Relaxed structures: V3Co

In V3Co, one Co atom in 8 was replaced by Mn, Fe or Ni. All runs used one cell of 32 atoms, in which the atoms and the lattice relaxed.

Mn substituting for Co in V3Co (Pm-3n), 1 in 8, relaxed in PBEsol (Quantum ESPRESSO):
{"group": "Im-3", "cell": {"a": 9.18}, "sites": [["Co", "6b", 0, 0, 0.5], ["Co", "8c", 0.25, 0.25, 0.25], ["Mn", "2a", 0, 0, 0], ["V", "24g", 0, 0.2489, 0.1252], ["V", "24g", 0, 0.2503, 0.3756]]}

Fe substituting for Co in V3Co (Pm-3n), 1 in 8, relaxed in PBEsol (Quantum ESPRESSO):
{"group": "Im-3", "cell": {"a": 9.175}, "sites": [["Co", "6b", 0, 0, 0.5], ["Co", "8c", 0.25, 0.25, 0.25], ["Fe", "2a", 0, 0, 0], ["V", "24g", 0, 0.2491, 0.125], ["V", "24g", 0, 0.2502, 0.3753]]}

Ni substituting for Co in V3Co (Pm-3n), 1 in 8, relaxed in PBEsol (Quantum ESPRESSO):
{"group": "Im-3", "cell": {"a": 9.179}, "sites": [["Co", "6b", 0, 0, 0.5], ["Co", "8c", 0.25, 0.25, 0.25], ["Ni", "2a", 0, 0, 0], ["V", "24g", 0, 0.2501, 0.3749], ["V", "24g", 0, 0.2515, 0.1251]]}
